Relaxed structures: HfO2

Biaxial strain was applied to HfO2 in the (100) plane. Positive strain is tensile. The atoms and the rest of the lattice relaxed, so that the only stress is the imposed one.

HfO2 (Pbca), -0.8% biaxial strain in the (100) plane, relaxed in PBEsol (VASP):
{"group": "Pbca", "cell": {"a": 5.169, "b": 5.207, "c": 9.987}, "sites": [["Hf", "8c", 0.0419, 0.6592, 0.8612], ["O", "8c", 0.1604, 0.1747, 0.4647], ["O", "8c", 0.248, 0.0862, 0.2228]]}

HfO2 (Pbca), +0.8% biaxial strain in the (100) plane, relaxed in PBEsol (VASP):
{"group": "Pbca", "cell": {"a": 5.098, "b": 5.291, "c": 10.148}, "sites": [["Hf", "8c", 0.0419, 0.6545, 0.8619], ["O", "8c", 0.1774, 0.1596, 0.4687], ["O", "8c", 0.2475, 0.0919, 0.2245]]}

HfO2 (Pbca), +1.6% biaxial strain in the (100) plane, relaxed in PBEsol (VASP):
{"group": "Pbca", "cell": {"a": 5.062, "b": 5.333, "c": 10.228}, "sites": [["Hf", "8c", 0.0416, 0.6528, 0.8623], ["O", "8c", 0.1834, 0.1544, 0.4699], ["O", "8c", 0.2474, 0.094, 0.2252]]}

HfO2 (Pbca), +1.6% biaxial strain in the (100) plane, other dimensions held, relaxed in PBEsol (VASP):
{"group": "Pbca", "cell": {"a": 5.135, "b": 5.333, "c": 10.228}, "sites": [["Hf", "8c", 0.0421, 0.6532, 0.8623], ["O", "8c", 0.1789, 0.1574, 0.4691], ["O", "8c", 0.2484, 0.0926, 0.2255]]}
